Relaxed structures: Mn6RuPtN2

In Mn6RuPtN2, every Ru atom was replaced by Fe, Ta, Os or Ir. Each began in the structure of Mn6RuPtN2, and the atoms and the lattice relaxed within its symmetry.

Mn6TaPtN2 (P4/mmm), held on the lattice of Mn6RuPtN2, spin-polarized, relaxed in PBE (VASP) (doubtful):
{"group": "P4/mmm", "cell": {"a": 3.882, "c": 7.754}, "sites": [["Mn", "1c", 0.5, 0.5, 0], ["Mn", "1d", 0.5, 0.5, 0.5], ["Mn", "4i", 0, 0.5, 0.2367], ["N", "2h", 0.5, 0.5, 0.2495], ["Pt", "1b", 0, 0, 0.5], ["Ta", "1a", 0, 0, 0]]}
